Relaxed structures: Ba2RuNbO6

Biaxial strain was applied to Ba2RuNbO6 in the (110) plane. Positive strain is tensile. The atoms and the rest of the lattice relaxed, so that the only stress is the imposed one.

Ba2RuNbO6 (P4/mmm), +0.8% biaxial strain in the (110) plane, spin-polarized, relaxed in PBE (VASP):
{"group": "Cmmm", "cell": {"a": 5.765, "b": 5.843, "c": 8.16}, "sites": [["Ba", "4l", 0, 0.5, 0.2327], ["Nb", "2d", 0, 0, 0.5], ["O", "4e", 0.25, 0.25, 0], ["O", "4f", 0.25, 0.25, 0.5], ["O", "4k", 0, 0, 0.2572], ["Ru", "2a", 0, 0, 0]]}

Ba2RuNbO6 (P4/mmm), +1.6% biaxial strain in the (110) plane, spin-polarized, relaxed in PBE (VASP):
{"group": "Cmmm", "cell": {"a": 5.734, "b": 5.889, "c": 8.225}, "sites": [["Ba", "4l", 0, 0.5, 0.2323], ["Nb", "2d", 0, 0, 0.5], ["O", "4e", 0.25, 0.25, 0], ["O", "4f", 0.25, 0.25, 0.5], ["O", "4k", 0, 0, 0.2579], ["Ru", "2a", 0, 0, 0]]}

Ba2RuNbO6 (P4/mmm), +2.4% biaxial strain in the (110) plane, spin-polarized, relaxed in PBE (VASP):
{"group": "Cmmm", "cell": {"a": 5.705, "b": 5.935, "c": 8.29}, "sites": [["Ba", "4l", 0, 0.5, 0.2319], ["Nb", "2d", 0, 0, 0.5], ["O", "4e", 0.25, 0.25, 0], ["O", "4f", 0.25, 0.25, 0.5], ["O", "4k", 0, 0, 0.2588], ["Ru", "2a", 0, 0, 0]]}

Ba2RuNbO6 (P4/mmm), +2.4% biaxial strain in the (110) plane, other dimensions held, spin-polarized, relaxed in PBE (VASP):
{"group": "Cmmm", "cell": {"a": 5.796, "b": 5.935, "c": 8.29}, "sites": [["Ba", "4l", 0, 0.5, 0.2319], ["Nb", "2d", 0, 0, 0.5], ["O", "4e", 0.25, 0.25, 0], ["O", "4f", 0.25, 0.25, 0.5], ["O", "4k", 0, 0, 0.2591], ["Ru", "2a", 0, 0, 0]]}
